Relaxed structures: Al5As3Sb2

Films of Al5As3Sb2 were cut with (010) or (100) faces. Each has the bulk's composition, and bare surfaces. Indices refer to the conventional cell of the ordered crystal (Imm2). On the cubic axes of the simpler crystal in which As and Sb aren't told apart, (010) is of the type {110} and (100) is of the type {110}. The in-plane lattice was held at the bulk's, and all atoms relaxed.

Al5As3Sb2 (Imm2), relaxed in HSE06 (our DFT code):
{"group": "Imm2", "cell": {"a": 4.156, "b": 20.824, "c": 5.855}, "sites": [["Al", "2a", 0, 0, 0.9874], ["Al", "4d", 0, 0.1926, 0.0212], ["Al", "4d", 0, 0.4068, 0.9867], ["As", "2b", 0, 0.5, 0.2485], ["As", "4d", 0, 0.0933, 0.2502], ["Sb", "4d", 0, 0.3029, 0.249]]}

The (010) surface of Al5As3Sb2 (Imm2), 10.4 Å film, relaxed in HSE06 (our DFT code):
10
Lattice="4.1577 0.0008 0 -0.0011 5.8552 0 0 0 21.1982" pbc="T T F"
Sb -0.001 4.47 6.21
Al 2.078 3.158 7.067
Al -0.001 5.762 8.565
As 2.079 1.321 8.651
Al 2.078 2.868 10.599
As -0.001 4.306 10.599
As 2.079 1.321 12.547
Al -0.001 5.762 12.633
Al 2.078 3.158 14.131
Sb -0.001 4.47 14.988

The (010) surface of Al5As3Sb2 (Imm2), 10.4 Å film, relaxed in PBEsol (VASP):
10
Lattice="4.1562 0.0005 0 -0.0014 5.8468 0 0 0 21.1982" pbc="T T F"
Sb -0.001 4.478 6.197
Al 2.077 3.173 7.1
Al -0.001 5.742 8.567
As 2.078 1.306 8.654
Al 2.077 2.856 10.599
As -0.001 4.29 10.599
As 2.078 1.306 12.544
Al -0.001 5.742 12.631
Al 2.077 3.173 14.098
Sb -0.001 4.478 15.001

The (010) surface of Al5As3Sb2 (Imm2), 10.4 Å film, relaxed in r2SCAN (our DFT code):
10
Lattice="4.1571 0.0008 0 -0.0011 5.8548 0 0 0 21.1982" pbc="T T F"
Sb -0.001 4.47 6.208
Al 2.078 3.152 7.058
Al -0.001 5.764 8.568
As 2.078 1.324 8.65
Al 2.078 2.869 10.599
As -0.001 4.306 10.599
As 2.078 1.324 12.548
Al -0.001 5.764 12.631
Al 2.078 3.152 14.141
Sb -0.001 4.47 14.99

The (100) surface of Al5As3Sb2 (Imm2), 8.3 Å film, relaxed in HSE06 (our DFT code):
40
Lattice="5.8552 0 0 0 20.811 0 0 0 19.2185" pbc="T T F"
Sb 1.425 4.111 6.063
Sb 1.425 16.7 6.063
As 1.481 0 6.383
As 1.449 8.46 6.354
As 1.449 12.351 6.354
Al 2.518 6.364 6.959
Al 2.518 14.447 6.959
Al 2.682 1.999 7.056
Al 2.698 10.405 7.096
Al 2.682 18.812 7.056
Al 0.09 4.031 8.382
Al 0.09 16.78 8.382
Al 0.188 0 8.468
Al 0.23 8.445 8.488
Al 0.23 12.366 8.488
As 4.546 1.991 8.628
Sb 4.537 6.281 8.619
Sb 4.537 14.53 8.619
As 4.546 18.82 8.628
As 4.557 10.405 8.672
As 1.629 0 10.547
Sb 1.609 4.124 10.6
As 1.618 8.415 10.59
As 1.618 12.396 10.59
Sb 1.609 16.687 10.6
Al 3.158 1.961 10.731
Al 3.158 18.85 10.731
Al 3.017 6.375 10.837
Al 3.116 10.405 10.751
Al 3.017 14.436 10.837
Al 5.626 0 12.123
Al 5.609 8.407 12.163
Al 5.609 12.404 12.163
Al 5.445 4.042 12.26
Al 5.445 16.769 12.26
As 4.409 10.405 12.836
As 4.377 1.946 12.865
As 4.377 18.865 12.865
Sb 4.353 6.295 13.156
Sb 4.353 14.516 13.156

The (100) surface of Al5As3Sb2 (Imm2), 8.3 Å film, relaxed in PBEsol (VASP):
40
Lattice="5.8468 0 0 0 20.834 0 0 0 19.2185" pbc="T T F"
Sb 1.417 4.113 6.049
Sb 1.417 16.721 6.049
As 1.44 8.473 6.333
As 1.44 12.361 6.333
As 1.471 0 6.367
Al 2.492 6.372 6.99
Al 2.492 14.462 6.99
Al 2.661 2.001 7.088
Al 2.684 10.417 7.116
Al 2.661 18.833 7.088
Al 0.102 4.027 8.38
Al 0.102 16.807 8.38
Al 0.199 0 8.466
Al 0.245 8.459 8.48
Al 0.245 12.375 8.48
As 4.549 1.988 8.639
Sb 4.546 6.287 8.621
Sb 4.546 14.547 8.621
As 4.549 18.846 8.639
As 4.56 10.417 8.678
As 1.636 0 10.54
Sb 1.623 4.13 10.598
As 1.625 8.429 10.58
As 1.625 12.405 10.58
Sb 1.623 16.704 10.598
Al 3.168 1.958 10.738
Al 3.168 18.876 10.738
Al 3.025 6.39 10.838
Al 3.123 10.417 10.753
Al 3.025 14.444 10.838
Al 5.608 0 12.103
Al 5.584 8.416 12.131
Al 5.584 12.418 12.131
Al 5.415 4.045 12.229
Al 5.415 16.789 12.229
As 4.363 1.944 12.886
As 4.394 10.417 12.851
As 4.363 18.89 12.886
Sb 4.34 6.304 13.17
Sb 4.34 14.53 13.17

The (100) surface of Al5As3Sb2 (Imm2), 8.3 Å film, relaxed in r2SCAN (our DFT code):
40
Lattice="5.8548 0 0 0 20.8243 0 0 0 19.2185" pbc="T T F"
Sb 1.422 4.112 6.061
Sb 1.422 16.712 6.061
As 1.482 0 6.393
As 1.45 8.466 6.36
As 1.45 12.358 6.36
Al 2.521 6.37 6.94
Al 2.521 14.454 6.94
Al 2.688 1.998 7.042
Al 2.688 18.826 7.042
Al 2.703 10.412 7.081
Al 0.088 4.03 8.386
Al 0.088 16.794 8.386
Al 0.185 0 8.473
Al 0.229 8.452 8.491
Al 0.229 12.372 8.491
As 4.543 1.991 8.622
Sb 4.534 6.285 8.607
Sb 4.534 14.54 8.607
As 4.543 18.834 8.622
As 4.554 10.412 8.664
As 1.626 0 10.555
Sb 1.607 4.127 10.611
As 1.615 8.422 10.596
As 1.615 12.403 10.596
Sb 1.607 16.697 10.611
Al 3.156 1.96 10.728
Al 3.113 10.412 10.745
Al 3.156 18.864 10.728
Al 3.015 6.382 10.832
Al 3.015 14.442 10.832
Al 5.63 0 12.137
Al 5.616 8.414 12.177
Al 5.616 12.41 12.177
Al 5.449 4.042 12.278
Al 5.449 16.782 12.278
As 4.409 10.412 12.826
As 4.377 1.946 12.858
As 4.377 18.878 12.858
Sb 4.35 6.3 13.158
Sb 4.35 14.524 13.158
